Relaxed structures: Mn2Pt3Ni3

In Mn2Pt3Ni3, every Ni atom was replaced by Co or Pd. Each began in the structure of Mn2Pt3Ni3, and the atoms and the lattice relaxed within its symmetry.

Mn2Pt3Pd3 (P1), held on the lattice of Mn2Pt3Ni3, spin-polarized, relaxed in PBEsol:
16
Lattice="0.4011 0.0005 -4.5612 -0.0084 -5.3196 -0.0002 -8.4028 1.3169 0.0196" pbc="T T T"
Pt -1.613 -4.019 -3.965
Pt -1.609 -1.359 -3.965
Pt -3.914 -2.667 -3.411
Pt -3.909 -0.007 -3.411
Pd -6.188 -3.97 -2.857
Pd -6.184 -1.31 -2.857
Mn -8.199 -2.578 -2.259
Mn -8.194 0.081 -2.259
Pd -1.83 -2.643 -1.686
Pd -1.826 0.017 -1.686
Pt -4.123 -3.999 -1.132
Pt -4.119 -1.339 -1.132
Pd -6.391 -2.695 -0.575
Pd -6.386 -0.035 -0.575
Mn -8.401 -1.43 0.018
Mn -8.397 1.23 0.018
